Relaxed structures: InGa4P4Sb

Shear strain was applied to InGa4P4Sb between [11-20] and [1-100]. The strain is the decrease of the right angle between them, in hundredths of a radian. Indices refer to the conventional cell of the ordered crystal (R3m). Only the atoms relaxed in the strained cells.

InGa4P4Sb (R3m), relaxed in SG4 (VASP):
{"group": "R3m", "cell": {"a": 3.991, "c": 49.054}, "sites": [["Ga", "3a", 0, 0, 0.1992], ["Ga", "3a", 0, 0, 0.4078], ["Ga", "3a", 0, 0, 0.595], ["Ga", "3a", 0, 0, 0.8033], ["In", "3a", 0, 0, 0.9955], ["P", "3a", 0, 0, 0.2472], ["P", "3a", 0, 0, 0.4554], ["P", "3a", 0, 0, 0.6429], ["P", "3a", 0, 0, 0.8513], ["Sb", "3a", 0, 0, 0.0524]]}

InGa4P4Sb (R3m), relaxed in HSE06 (our DFT code):
{"group": "R3m", "cell": {"a": 4.019, "c": 49.394}, "sites": [["Ga", "3a", 0, 0, 0.1993], ["Ga", "3a", 0, 0, 0.4072], ["Ga", "3a", 0, 0, 0.5955], ["Ga", "3a", 0, 0, 0.8031], ["In", "3a", 0, 0, 0.9958], ["P", "3a", 0, 0, 0.2473], ["P", "3a", 0, 0, 0.4549], ["P", "3a", 0, 0, 0.6433], ["P", "3a", 0, 0, 0.8511], ["Sb", "3a", 0, 0, 0.0525]]}

InGa4P4Sb (R3m), +2.25% shear strain between [11-20] and [1-100], relaxed in r2SCAN (our DFT code):
10
Lattice="-4.0136 -0.0452 0 -1.9677 3.4533 0 2.0198 1.1812 -16.4431" pbc="T T T"
Sb -1.98 1.136 -13.845
Ga 0.021 2.317 -12.792
P 0.038 2.317 -10.445
Ga -1.965 3.453 -9.712
P -1.961 3.453 -7.346
Ga -1.996 1.136 -6.612
P -1.992 1.136 -4.246
Ga -3.995 2.273 -3.515
P -3.989 2.272 -1.161
In -1.989 3.453 -0.209

InGa4P4Sb (R3m), +2.25% shear strain between [11-20] and [1-100], relaxed in PBEsol (our DFT code):
10
Lattice="-4.0012 -0.045 0 -1.9616 3.4426 0 2.0136 1.1775 -16.3839" pbc="T T T"
Sb -1.97 1.132 -13.806
Ga 0.017 2.31 -12.734
P 0.041 2.31 -10.396
Ga -1.958 3.443 -9.672
P -1.954 3.443 -7.311
Ga -1.991 1.133 -6.591
P -1.986 1.133 -4.23
Ga -3.985 2.265 -3.514
P -3.977 2.265 -1.16
In -1.984 3.443 -0.217

InGa4P4Sb (R3m), +2.25% shear strain between [11-20] and [1-100], relaxed in HSE06 (our DFT code):
10
Lattice="-4.0187 -0.0452 0 -1.9702 3.4577 0 2.0224 1.1827 -16.4644" pbc="T T T"
Sb -1.982 1.137 -13.871
Ga 0.021 2.32 -12.816
P 0.037 2.32 -10.462
Ga -1.969 3.458 -9.727
P -1.963 3.458 -7.355
Ga -1.999 1.138 -6.619
P -1.993 1.138 -4.247
Ga -4 2.276 -3.515
P -3.993 2.275 -1.153
In -1.991 3.458 -0.21

InGa4P4Sb (R3m), +4.5% shear strain between [11-20] and [1-100], relaxed in r2SCAN (our DFT code):
10
Lattice="-4.0136 -0.0903 0 -1.9286 3.4307 0 2.0329 1.2038 -16.4431" pbc="T T T"
Sb -1.951 1.114 -13.847
Ga 0.041 2.318 -12.786
P 0.078 2.314 -10.441
Ga -1.922 3.429 -9.709
P -1.914 3.43 -7.344
Ga -1.986 1.115 -6.613
P -1.976 1.114 -4.247
Ga -3.977 2.229 -3.52
P -3.965 2.227 -1.163
In -1.973 3.431 -0.213

InGa4P4Sb (R3m), +4.5% shear strain between [11-20] and [1-100], relaxed in PBEsol (our DFT code):
10
Lattice="-4.0012 -0.09 0 -1.9226 3.4201 0 2.0266 1.2001 -16.3839" pbc="T T T"
Sb -1.941 1.108 -13.806
Ga 0.04 2.309 -12.734
P 0.081 2.309 -10.396
Ga -1.916 3.42 -9.672
P -1.907 3.42 -7.312
Ga -1.981 1.111 -6.591
P -1.971 1.111 -4.23
Ga -3.969 2.222 -3.514
P -3.954 2.22 -1.16
In -1.969 3.421 -0.217

InGa4P4Sb (R3m), +4.5% shear strain between [11-20] and [1-100], relaxed in HSE06 (our DFT code):
10
Lattice="-4.0187 -0.0904 0 -1.9311 3.4351 0 2.0355 1.2053 -16.4644" pbc="T T T"
Sb -1.955 1.111 -13.871
Ga 0.043 2.317 -12.818
P 0.074 2.32 -10.464
Ga -1.929 3.437 -9.727
P -1.917 3.435 -7.355
Ga -1.989 1.116 -6.618
P -1.977 1.116 -4.247
Ga -3.981 2.232 -3.513
P -3.967 2.23 -1.151
In -1.972 3.436 -0.209

InGa4P4Sb (R3m), +6.75% shear strain between [11-20] and [1-100], relaxed in r2SCAN (our DFT code):
10
Lattice="-4.0136 -0.1355 0 -1.8895 3.4081 0 2.0459 1.2263 -16.4431" pbc="T T T"
Sb -1.922 1.087 -13.849
Ga 0.061 2.315 -12.782
P 0.117 2.313 -10.439
Ga -1.881 3.408 -9.706
P -1.868 3.407 -7.342
Ga -1.976 1.093 -6.613
P -1.962 1.092 -4.248
Ga -3.96 2.186 -3.523
P -3.94 2.183 -1.165
In -1.956 3.411 -0.216

InGa4P4Sb (R3m), +6.75% shear strain between [11-20] and [1-100], relaxed in PBEsol (our DFT code):
10
Lattice="-4.0012 -0.135 0 -1.8836 3.3976 0 2.0396 1.2226 -16.3839" pbc="T T T"
Sb -1.911 1.083 -13.807
Ga 0.064 2.306 -12.734
P 0.121 2.307 -10.396
Ga -1.874 3.398 -9.671
P -1.86 3.397 -7.312
Ga -1.972 1.09 -6.591
P -1.957 1.089 -4.23
Ga -3.953 2.179 -3.514
P -3.931 2.176 -1.16
In -1.954 3.401 -0.217

InGa4P4Sb (R3m), +6.75% shear strain between [11-20] and [1-100], relaxed in SG4 (VASP):
10
Lattice="-3.9907 -0.1347 0 -1.8787 3.3887 0 2.0343 1.2194 -16.3529" pbc="T T T"
Sb -1.902 1.082 -13.785
Ga 0.063 2.301 -12.693
P 0.125 2.302 -10.364
Ga -1.869 3.39 -9.646
P -1.852 3.387 -7.293
Ga -1.967 1.086 -6.58
P -1.952 1.085 -4.225
Ga -3.946 2.173 -3.519
P -3.923 2.17 -1.17
In -1.953 3.392 -0.226

InGa4P4Sb (R3m), +6.75% shear strain between [11-20] and [1-100], relaxed in HSE06 (our DFT code):
10
Lattice="-4.0187 -0.1356 0 -1.8919 3.4125 0 2.0485 1.2279 -16.4644" pbc="T T T"
Sb -1.928 1.085 -13.871
Ga 0.066 2.315 -12.82
P 0.11 2.319 -10.466
Ga -1.889 3.415 -9.727
P -1.87 3.411 -7.356
Ga -1.978 1.094 -6.618
P -1.961 1.094 -4.247
Ga -3.961 2.189 -3.511
P -3.943 2.186 -1.151
In -1.956 3.415 -0.207
